Relaxed structures: Hg4ZnSe5

The amount of Au in Hg4ZnSe5 was varied, by putting it in place of one Hg atom (site 4 of 4) in cells of 30 and 10 atoms. In each cell the atoms and the lattice relaxed.

Hg4ZnSe5 (R3m), relaxed in TPSS (VASP):
{"group": "R3m", "cell": {"a": 4.348, "c": 53.513}, "sites": [["Hg", "3a", 0, 0, 0.2034], ["Hg", "3a", 0, 0, 0.3993], ["Hg", "3a", 0, 0, 0.8013], ["Hg", "3a", 0, 0, 0.9974], ["Se", "3a", 0, 0, 0.0477], ["Se", "3a", 0, 0, 0.2539], ["Se", "3a", 0, 0, 0.4496], ["Se", "3a", 0, 0, 0.646], ["Se", "3a", 0, 0, 0.8516], ["Zn", "3a", 0, 0, 0.5998]]}

Au substituting for Hg (site 4 of 4) in Hg4ZnSe5 (R3m), 8.33% Au, spin-polarized, relaxed in PBE (VASP):
30
Lattice="0.0002 -7.522 -0.0092 -6.5146 3.7612 0.0184 2.2094 -1.2756 -17.7511" pbc="T T T"
Hg 0.041 -5.032 -17.6
Hg -2.14 -1.272 -17.598
Hg -4.308 2.481 -17.582
Se -4.304 -2.53 -16.627
Se 0.036 -2.528 -16.632
Se -2.132 1.232 -16.627
Zn -4.306 -2.511 -14.137
Zn 0.045 -2.533 -14.14
Zn -2.15 1.224 -14.137
Se 0.037 -7.541 -13.49
Se -2.137 -3.783 -13.481
Se -4.305 -0.022 -13.443
Hg 0.018 -7.529 -10.768
Hg -2.156 -3.773 -10.759
Au -4.326 -0.01 -10.846
Se 0.108 -4.975 -9.899
Se -2.238 -1.215 -9.897
Se -4.324 2.394 -9.881
Hg -4.332 -5.004 -7.216
Hg -0.004 -5.03 -7.225
Hg -2.148 -1.267 -7.217
Se -4.331 -2.506 -6.21
Se 0.018 -2.518 -6.22
Se -2.166 1.242 -6.21
Hg -2.163 -6.27 -3.53
Hg -4.337 -2.514 -3.521
Hg 0.003 -2.509 -3.529
Se -2.164 -3.766 -2.542
Se -4.334 -0.005 -2.54
Se 0.008 -0.004 -2.542

Au substituting for Hg (site 4 of 4) in Hg4ZnSe5 (R3m), 25% Au, relaxed in PBE (VASP):
10
Lattice="-4.3027 0 0 2.1513 -3.7262 0 2.1513 1.2421 17.6374" pbc="T T T"
Hg 0 0 0.16
Se -2.151 -1.242 1.169
Zn -2.151 -1.242 3.663
Se 0 -2.484 4.332
Au 0 -2.484 6.983
Se 0 0 7.687
Hg 0 0 10.361
Se 2.151 -1.242 11.406
Hg 2.151 -1.242 14.086
Se 0 -2.484 15.113

Au substituting for Hg (site 4 of 4) in Hg4ZnSe5 (R3m), 25% Au, relaxed in TPSS (VASP):
10
Lattice="-4.2957 0 0 2.1478 -3.7201 0 2.1478 1.24 17.6071" pbc="T T T"
Hg 0 0 0.165
Se -2.148 -1.24 1.176
Zn -2.148 -1.24 3.662
Se 0 -2.48 4.317
Au 0 -2.48 6.969
Se 0 0 7.666
Hg 0 0 10.337
Se 2.148 -1.24 11.384
Hg 2.148 -1.24 14.062
Se 0 -2.48 15.092
